Computed properties of Mg2BC2 (I4/mmm)

This crystal was built from Mg2C3 (C2/m) by replacing 33.3% of the C by B in an ordered pattern.

Method
Structure relaxed by PBEsol in our DFT code. Relaxed separately: the machine-learned potential MACE-MPA-0, r2SCAN (VASP) and MS1 (VASP).

Computing times, on virtual CPUs of a shared AMD EPYC server
Method | k-points | One run
PBEsol (our DFT code) | 11×11×7 | 28 s on 1 CPU
r2SCAN (VASP) | 11×11×7 | not given
MS1 (VASP) | 11×11×7 | not given
HSE06 (our DFT code) | 10×10×7 | 32 s on 4 CPUs
RPA@r2SCAN (VASP) | n/a | not given
MACE-MPA-0 | n/a | under 1 s on 1 CPU
One run is the wall time to compute the 5-atom cell from scratch, at fixed geometry with those k-points, plus any analysis of its bands, orbitals and charges, which differs between methods. The RPA's time for a cell covers about twenty starts of its program, on the primitive cell and several k-meshes, which count as one run.

The cell's proportions changed by 33% as it relaxed. The formation energy's elemental references include diamond-cubic C. MS1 is a meta-GGA “made simple”, with one fitted parameter. The density of states is a broadened average over interpolated bands, and can be 20% or more from the value at the Fermi level itself.

Structure
The crystal is tetragonal, I4/mmm (No. 139), with a = 3.234 Å, c = 10.930 Å. Its sites are B 2a (0, 0, 0); C 4e (0, 0, 0.1314); Mg 4e (0, 0, 0.3396).

Properties
Property | Method and value
Formation energy (eV/atom) | PBEsol gives 0.204, MACE-MPA-0 gives 0.095, r2SCAN gives 0.034, MS1 gives 0.136
Volume per atom (Å³) | PBEsol gives 11.43, MACE-MPA-0 gives 11.69, r2SCAN gives 11.45, MS1 gives 11.55
Bulk modulus (GPa) | PBEsol gives 108, r2SCAN gives 112
Density of states within 0.4 eV of E_F (states/eV per atom) | PBEsol gives 0.19, r2SCAN gives 0.19, MS1 gives 0.19
Shear modulus (GPa) | PBEsol gives 46, r2SCAN gives 49
Debye temperature from elasticity (K) | PBEsol gives 644, r2SCAN gives 667

It has no band gap in PBEsol, and the states at the Fermi level are mainly C p. It has none in HSE06 either.

Stability
At 0 K, PBEsol finds no imaginary vibration at the zone centre, though the hybrid HSE06 in our DFT code finds almost no stiffness against one strain. In PBEsol it is unstable against its elements. The RPA's numerical error is about 5 meV per atom in a crystal with a clear gap and 15 in one without, or at times three times that, so it doesn't resolve smaller differences. In RPA@r2SCAN (VASP), at the PBEsol geometry and so with some strain energy, this crystal's formation energy from the elements is 0.069 eV/atom.